Crystal record: Hg2Sn2STe3 (Pmmm)

This crystal was derived from Pb2Sn2STe3 (Pmmm; itself made from PbSnTe2 by substitution) by replacing Pb by Hg.

Method
The geometry is from r2SCAN (VASP, 500 eV cutoff) under symmetry constraints. Values from PBEsol (GPAW), the machine-learned potential PET-OMAD-S and AM05 (VASP) follow a separate relaxation.

Computing times, on virtual CPUs of a shared Intel Xeon server
Method | k-points | One run
r2SCAN (VASP) | 9×6×5 | not given
r2SCAN (GPAW) | 9×6×5 | 5.8 min on 8 CPUs
PBEsol (GPAW) | 9×6×5 | 2.7 min on 4 CPUs
AM05 (VASP) | 9×6×5 | not given
rSCAN (VASP) | 9×6×5 | not given
TASK (VASP) | 9×6×5 | not given
HSEsol (VASP) | 5×4×3 | not given
HSE06 (VASP) | 5×4×3 | not given
PET-OMAD-S | n/a | under 1 s on 1 CPU
One run is the wall time to compute the 8-atom cell from scratch, at fixed geometry with those k-points, plus any analysis of its bands, orbitals and charges, which differs between methods.

A machine-learned potential finds that this structure, once disturbed, distorts and gains at least 27 meV per atom. The formation energy's elemental references include the S8 molecule. The density of states is a broadened average over interpolated bands, and can be 20% or more from the value at the Fermi level itself.

Structure
data_Hg2Sn2STe3
_symmetry_space_group_name_H-M 'Pmmm'
_symmetry_Int_Tables_number 47
_cell_length_a 4.239
_cell_length_b 6.243
_cell_length_c 8.558
_cell_angle_alpha 90
_cell_angle_beta 90
_cell_angle_gamma 90
loop_
_atom_site_label
_atom_site_fract_x
_atom_site_fract_y
_atom_site_fract_z
S1 0 0.5 0.5
Sn1 0.5 0.5 0.2761
Te1 0 0.5 0
Te2 0.5 0 0.2583
Hg1 0 0 0
Hg2 0 0 0.5

Properties
Formation energy (eV/atom): r2SCAN gives −0.180, PBEsol gives −0.211, PET-OMAD-S gives −0.211, AM05 gives −0.177
Volume per atom (Å³): r2SCAN gives 28.31, PBEsol gives 27.16, PET-OMAD-S gives 27.03, AM05 gives 27.42
Bulk modulus (GPa): PET-OMAD-S gives 51
Density of states at E_F (states/eV per atom): r2SCAN gives 0.35, PBEsol gives 0.37, AM05 gives 0.38

It has no band gap in r2SCAN.

Stability
At 0 K, PET-OMAD-S finds a vibration that is very soft or unstable.